Relaxed structures: SrCoGe2

One point defect at a time was put into SrCoGe2: Co vacancy; Ge vacancy; Sr vacancy. The perfect cell has 32 atoms. Its lattice was held, and the atoms relaxed.

SrCoGe2 (R-3m), spin-polarized, relaxed in r2SCAN:
{"group": "R-3m", "cell": {"a": 4.041, "c": 17.071}, "sites": [["Co", "3b", 0, 0, 0.5], ["Ge", "6c", 0, 0, 0.2083], ["Sr", "3a", 0, 0, 0]]}

A neutral Co vacancy in SrCoGe2 (R-3m), 32-atom cell, spin-polarized, relaxed in r2SCAN:
{"group": "R-3m", "cell": {"a": 8.082, "c": 34.142}, "sites": [["Co", "3a", 0, 0, 0], ["Co", "9d", 0, 0.5, 0.5], ["Co", "9e", 0, 0.5, 0], ["Ge", "6c", 0, 0, 0.1477], ["Ge", "6c", 0, 0, 0.3542], ["Ge", "18h", 0.0009, 0.5005, 0.646], ["Ge", "18h", 0.0024, 0.5012, 0.8546], ["Sr", "6c", 0, 0, 0.2511], ["Sr", "18h", 0.0021, 0.5011, 0.7504]]}

A neutral Co vacancy in SrCoGe2 (R-3m), 32-atom cell, spin-polarized, relaxed in PBEsol:
{"group": "R-3m", "cell": {"a": 7.981, "c": 33.825}, "sites": [["Co", "3a", 0, 0, 0], ["Co", "9d", 0, 0.5, 0.5], ["Co", "9e", 0, 0.5, 0], ["Ge", "6c", 0, 0, 0.147], ["Ge", "6c", 0, 0, 0.3558], ["Ge", "18h", 0.0007, 0.5004, 0.3544], ["Ge", "18h", 0.0021, 0.5011, 0.8548], ["Sr", "6c", 0, 0, 0.2507], ["Sr", "18h", 0.0029, 0.5015, 0.75]]}

A neutral Ge vacancy in SrCoGe2 (R-3m), 32-atom cell, spin-polarized, relaxed in r2SCAN:
{"group": "R3m", "cell": {"a": 8.082, "c": 34.142}, "sites": [["Co", "3a", 0, 0, 0.2534], ["Co", "3a", 0, 0, 0.75], ["Co", "9b", 0.0002, 0.5001, 0.7506], ["Co", "9b", 0.1669, 0.3337, 0.5831], ["Ge", "3a", 0, 0, 0.1047], ["Ge", "3a", 0, 0, 0.3964], ["Ge", "3a", 0, 0, 0.6036], ["Ge", "9b", 0.0047, 0.5024, 0.8962], ["Ge", "9b", 0.005, 0.5025, 0.6014], ["Ge", "9b", 0.1673, 0.3345, 0.438], ["Ge", "9b", 0.1673, 0.3347, 0.7295], ["Sr", "3a", 0, 0, 0.5008], ["Sr", "3a", 0, 0, 0.9979], ["Sr", "9b", 0.0016, 0.5008, 0.5014], ["Sr", "9b", 0.0021, 0.5011, 0.9992]]}

A neutral Ge vacancy in SrCoGe2 (R-3m), 32-atom cell, spin-polarized, relaxed in PBEsol:
{"group": "R3m", "cell": {"a": 7.981, "c": 33.825}, "sites": [["Co", "3a", 0, 0, 0.2528], ["Co", "3a", 0, 0, 0.7505], ["Co", "9b", 0.0072, 0.5036, 0.2508], ["Co", "9b", 0.1668, 0.3335, 0.084], ["Ge", "3a", 0, 0, 0.1055], ["Ge", "3a", 0, 0, 0.3958], ["Ge", "3a", 0, 0, 0.6052], ["Ge", "9b", 0.0042, 0.5021, 0.8954], ["Ge", "9b", 0.0085, 0.5043, 0.6008], ["Ge", "9b", 0.1672, 0.3344, 0.7284], ["Ge", "9b", 0.1673, 0.3345, 0.4385], ["Sr", "3a", 0, 0, 0.5007], ["Sr", "3a", 0, 0, 0.9986], ["Sr", "9b", 0.003, 0.5015, 0.5011], ["Sr", "9b", 0.0033, 0.5016, 0.9994]]}

A neutral Sr vacancy in SrCoGe2 (R-3m), 32-atom cell, spin-polarized, relaxed in r2SCAN:
{"group": "R-3m", "cell": {"a": 8.082, "c": 34.142}, "sites": [["Co", "6c", 0, 0, 0.2526], ["Co", "18h", 0.0007, 0.5003, 0.2481], ["Ge", "6c", 0, 0, 0.104], ["Ge", "6c", 0, 0, 0.3964], ["Ge", "18h", 0.0033, 0.5017, 0.8966], ["Ge", "18h", 0.012, 0.506, 0.6047], ["Sr", "3b", 0, 0, 0.5], ["Sr", "9d", 0, 0.5, 0.5], ["Sr", "9e", 0, 0.5, 0]]}

A neutral Sr vacancy in SrCoGe2 (R-3m), 32-atom cell, spin-polarized, relaxed in PBEsol:
{"group": "R-3m", "cell": {"a": 7.981, "c": 33.825}, "sites": [["Co", "6c", 0, 0, 0.255], ["Co", "18h", 0.0002, 0.5001, 0.2487], ["Ge", "6c", 0, 0, 0.1054], ["Ge", "6c", 0, 0, 0.3958], ["Ge", "18h", 0.005, 0.5025, 0.896], ["Ge", "18h", 0.0145, 0.5072, 0.6055], ["Sr", "3b", 0, 0, 0.5], ["Sr", "9d", 0, 0.5, 0.5], ["Sr", "9e", 0, 0.5, 0]]}
